Relaxed structures: Hg2Zn5S4Se3

One point defect at a time was put into Hg2Zn5S4Se3: Hg-on-S antisite (site 1 of 4); S vacancy (site 2 of 4); Hg vacancy (next to 1 S and 3 Se). The perfect cell has 42 atoms. Its lattice was held, and the atoms relaxed.

Hg2Zn5S4Se3 (Cm), relaxed in r2SCAN:
{"group": "Cm", "cell": {"a": 6.881, "b": 3.973, "c": 23.304, "beta": 95.65}, "sites": [["Hg", "2a", 0.094, 0, 0.2815], ["Hg", "2a", 0.209, 0.5, 0.1272], ["S", "2a", 0.0379, 0.5, 0.6139], ["S", "2a", 0.0579, 0, 0.1739], ["S", "2a", 0.1726, 0.5, 0.0178], ["S", "2a", 0.4624, 0.5, 0.8871], ["Se", "2a", 0.1592, 0, 0.4775], ["Se", "2a", 0.2504, 0, 0.7514], ["Se", "2a", 0.4454, 0, 0.336], ["Zn", "2a", 0.0714, 0.5, 0.7144], ["Zn", "2a", 0.1944, 0, "7/12"], ["Zn", "2a", 0.2856, 0, 0.8569], ["Zn", "2a", 0.4804, 0, 0.4411], ["Zn", "2a", 0.496, 0.5, 0.9878]]}

Hg2Zn5S4Se3 (Cm), relaxed in PBEsol:
{"group": "Cm", "cell": {"a": 6.838, "b": 3.948, "c": 23.128, "beta": 95.66}, "sites": [["Hg", "2a", 0.0938, 0, 0.2808], ["Hg", "2a", 0.2091, 0.5, 0.1273], ["S", "2a", 0.0379, 0.5, 0.6137], ["S", "2a", 0.0579, 0, 0.1736], ["S", "2a", 0.1727, 0.5, 0.0181], ["S", "2a", 0.4624, 0.5, 0.8872], ["Se", "2a", 0.1591, 0, 0.4774], ["Se", "2a", 0.2504, 0, 0.7515], ["Se", "2a", 0.4453, 0, 0.3355], ["Zn", "2a", 0.0714, 0.5, 0.7145], ["Zn", "2a", 0.1945, 0, 0.5837], ["Zn", "2a", 0.2858, 0, 0.8574], ["Zn", "2a", 0.4803, 0, 0.4411], ["Zn", "2a", 0.4961, 0.5, 0.9882]]}

A neutral Hg-on-S antisite (site 1 of 4) in Hg2Zn5S4Se3 (Cm), 42-atom cell, relaxed in r2SCAN:
42
Lattice="5.9592 3.4406 0 0 6.8811 0 -1.9864 1.1469 23.191" pbc="T T T"
Zn -0.001 6.882 0.302
Zn 3.971 6.881 0.302
S 0.002 6.882 2.617
S 3.973 6.879 2.617
Hg 1.987 3.44 2.708
Zn -0.182 4.692 3.35
Zn 4.155 4.691 3.352
Zn 1.988 7.818 3.352
Se -0.001 4.588 5.796
Se 3.975 4.588 5.797
Se 1.987 8.026 5.797
Zn 0 2.293 6.656
Zn 1.987 5.734 6.656
Zn 3.973 9.175 6.657
S 0.001 2.294 8.979
S 1.986 5.733 8.979
S 3.969 9.177 8.979
Zn -0.001 4.588 9.675
Zn 3.973 4.588 9.681
Zn 1.986 8.027 9.681
Se 0 4.587 12.119
Se 3.973 4.588 12.128
Se 1.986 8.028 12.128
Zn 0 2.297 12.96
Zn 1.984 5.732 12.96
Zn 3.976 9.173 12.96
Se 0.001 2.312 15.391
Se 1.971 5.724 15.391
Se 3.991 9.165 15.391
Hg 3.974 4.586 16.623
Hg 1.988 8.027 16.623
Hg 0.002 4.586 16.692
S 3.972 4.587 19.124
S 1.986 8.029 19.124
S 0 4.587 19.179
Hg 2.008 3.428 20.203
Hg 0 6.907 20.199
Hg 3.95 6.868 20.199
S 1.991 3.438 22.776
S -0.001 6.89 22.773
S 3.964 6.878 22.773
Zn -0.003 4.589 23.161

A neutral Hg-on-S antisite (site 1 of 4) in Hg2Zn5S4Se3 (Cm), 42-atom cell, relaxed in PBEsol:
42
Lattice="5.922 3.4191 0 0 6.8381 0 -1.9742 1.1398 23.0153" pbc="T T T"
Zn -0.001 6.839 0.28
Zn 3.946 6.839 0.28
S 0.002 6.839 2.586
S 3.948 6.836 2.586
Hg 1.974 3.419 2.677
Zn -0.187 4.667 3.317
Zn 4.134 4.664 3.32
Zn 1.976 7.764 3.32
Se 0.001 4.558 5.746
Se 3.949 4.558 5.748
Se 1.975 7.977 5.748
Zn 0.001 2.278 6.606
Zn 1.975 5.698 6.606
Zn 3.95 9.116 6.605
S 0.001 2.281 8.916
S 1.973 5.697 8.916
S 3.945 9.119 8.915
Zn -0.002 4.56 9.602
Zn 3.948 4.56 9.605
Zn 1.973 7.977 9.605
Se 0 4.559 12.036
Se 3.948 4.559 12.04
Se 1.974 7.978 12.04
Zn 0 2.281 12.871
Zn 1.972 5.698 12.871
Zn 3.949 9.117 12.871
Se 0.001 2.287 15.29
Se 1.967 5.694 15.29
Se 3.958 9.112 15.29
Hg 3.948 4.558 16.52
Hg 1.975 7.978 16.521
Hg 0.002 4.557 16.553
S 0 4.559 19.022
S 3.947 4.558 18.993
S 1.974 7.979 18.993
Hg 1.985 3.412 20.046
Hg 3.936 6.83 20.042
Hg 0.001 6.853 20.042
S 1.98 3.415 22.592
S -0.002 6.85 22.588
S 3.937 6.834 22.588
Zn -0.004 4.561 22.988

A neutral S vacancy (site 2 of 4) in Hg2Zn5S4Se3 (Cm), 42-atom cell, relaxed in r2SCAN:
41
Lattice="5.9592 3.4406 0 0 6.8811 0 -1.9864 1.1469 23.191" pbc="T T T"
Zn 1.931 3.47 0.338
Zn 3.919 6.913 0.338
Zn 5.886 3.482 0.359
S 1.907 3.471 2.682
S -0.112 6.945 2.7
S 3.906 6.933 2.682
Zn -0.052 4.654 3.409
Zn 1.902 8.038 3.409
Zn 3.84 4.663 3.475
Se -0.059 4.693 5.864
Se 3.711 4.737 5.948
Se 1.865 8.025 5.864
Zn -0.143 2.346 6.57
Zn 3.856 9.271 6.57
Zn 1.696 5.901 7.289
S 0.065 2.324 8.912
S 3.978 9.102 8.912
Zn 0.209 4.777 9.411
Zn 1.926 7.751 9.411
Zn 4.449 4.311 9.77
Se 0.134 4.556 11.926
Se 2.08 7.926 11.926
Se 4.05 4.542 12.117
Zn 0.147 2.259 12.838
Zn 4.076 9.064 12.838
Zn 2.013 5.718 12.946
Se 0.114 2.297 15.298
Se 4.027 9.073 15.298
Se 2.01 5.72 15.376
Hg 4.069 4.531 16.484
Hg 0.037 4.549 16.689
Hg 2.038 8.014 16.689
S 3.974 4.586 19.049
S -0.006 4.594 19.173
S 1.977 8.029 19.173
Hg 2.022 3.467 20.247
Hg 3.967 6.835 20.247
Hg -0.053 6.911 20.271
S 1.934 3.473 22.793
S -0.065 6.918 22.814
S 3.918 6.909 22.793

A neutral S vacancy (site 2 of 4) in Hg2Zn5S4Se3 (Cm), 42-atom cell, relaxed in PBEsol:
41
Lattice="5.922 3.4191 0 0 6.8381 0 -1.9742 1.1398 23.0153" pbc="T T T"
Zn 1.921 3.446 0.325
Zn 5.852 3.459 0.348
Zn 3.898 6.869 0.325
S 1.896 3.447 2.66
S -0.113 6.902 2.68
S 3.884 6.89 2.66
Zn -0.05 4.624 3.376
Zn 3.816 4.634 3.442
Zn 1.891 7.987 3.376
Se -0.055 4.669 5.823
Se 1.85 7.969 5.823
Se 3.673 4.716 5.907
Zn -0.147 2.332 6.524
Zn 3.828 9.217 6.524
Zn 1.688 5.863 7.236
S 0.073 2.315 8.849
S 3.953 9.035 8.849
Zn 0.219 4.757 9.327
Zn 1.91 7.688 9.327
Zn 4.422 4.284 9.696
Se 0.139 4.524 11.831
Se 2.072 7.873 11.831
Se 4.025 4.513 12.038
Zn 0.153 2.241 12.741
Zn 4.057 9.003 12.741
Zn 2 5.682 12.858
Se 0.106 2.291 15.194
Se 3.991 9.018 15.194
Se 1.993 5.687 15.278
Hg 4.04 4.504 16.372
Hg 0.025 4.53 16.569
Hg 2.01 7.969 16.569
S 3.951 4.556 18.909
S -0.005 4.565 19.033
S 1.965 7.978 19.033
Hg 2.009 3.444 20.085
Hg 3.943 6.794 20.085
Hg -0.05 6.866 20.111
S 1.925 3.45 22.612
S -0.063 6.873 22.634
S 3.896 6.864 22.612

A neutral Hg vacancy (next to 1 S and 3 Se) in Hg2Zn5S4Se3 (Cm), 42-atom cell, relaxed in r2SCAN:
41
Lattice="5.9592 3.4406 0 0 6.8811 0 -1.9864 1.1469 23.191" pbc="T T T"
Zn 1.986 3.441 0.229
Zn 0 6.88 0.213
Zn 3.974 6.881 0.213
S 1.985 3.441 2.587
S 0 6.88 2.577
S 3.974 6.882 2.577
Zn -0.002 4.588 3.304
Zn 3.975 4.588 3.295
Zn 1.986 8.026 3.295
Se -0.001 4.588 5.784
Se 3.973 4.588 5.772
Se 1.986 8.027 5.772
Zn 0 2.287 6.651
Zn 1.992 5.737 6.651
Zn 3.967 9.178 6.651
S 0 2.283 9.007
S 1.996 5.739 9.007
S 3.963 9.18 9.008
Zn 0 4.587 9.688
Zn 3.973 4.588 9.753
Zn 1.986 8.028 9.753
Se 0 4.587 12.145
Se 3.973 4.587 12.249
Se 1.986 8.028 12.249
Zn 0 2.324 13.118
Zn 1.96 5.719 13.118
Zn 3.999 9.16 13.118
Se 0 2.65 15.547
Se 1.678 5.556 15.547
Se 4.281 8.997 15.547
Hg 3.973 4.588 16.498
Hg 1.986 8.028 16.498
S 0 4.588 18.903
S 3.973 4.588 19.082
S 1.986 8.028 19.082
Hg 1.879 3.503 20.121
Hg 0 6.757 20.122
Hg 4.08 6.943 20.122
S 1.986 3.441 22.695
S 0.001 6.88 22.695
S 3.974 6.881 22.695

A neutral Hg vacancy (next to 1 S and 3 Se) in Hg2Zn5S4Se3 (Cm), 42-atom cell, relaxed in PBEsol:
41
Lattice="5.922 3.4191 0 0 6.8381 0 -1.9742 1.1398 23.0153" pbc="T T T"
Zn 1.971 3.421 0.21
Zn -0.003 6.838 0.193
Zn 3.947 6.84 0.193
S -0.001 6.837 2.546
S 3.948 6.84 2.546
S 1.972 3.42 2.557
Zn -0.003 4.56 3.269
Zn 3.948 4.561 3.259
Zn 1.973 7.976 3.259
Se -0.001 4.559 5.739
Se 3.948 4.559 5.724
Se 1.974 7.977 5.724
Zn 0 2.272 6.605
Zn 1.98 5.702 6.605
Zn 3.941 9.121 6.605
S 0.001 2.266 8.95
S 1.986 5.704 8.95
S 3.938 9.123 8.95
Zn 0.001 4.558 9.612
Zn 3.949 4.558 9.694
Zn 1.975 7.977 9.694
Se 0.001 4.558 12.059
Se 3.949 4.558 12.181
Se 1.975 7.977 12.181
Zn 0.001 2.317 13.047
Zn 1.942 5.679 13.047
Zn 3.982 9.098 13.047
Se 0.001 2.674 15.463
Se 1.633 5.5 15.463
Se 4.291 8.919 15.463
Hg 3.949 4.558 16.357
Hg 1.975 7.977 16.357
S -0.001 4.559 18.738
S 3.949 4.559 18.929
S 1.974 7.977 18.929
Hg 1.871 3.479 19.947
Hg 0 6.718 19.951
Hg 4.052 6.898 19.951
S 1.97 3.422 22.501
S -0.002 6.838 22.503
S 3.947 6.84 22.503
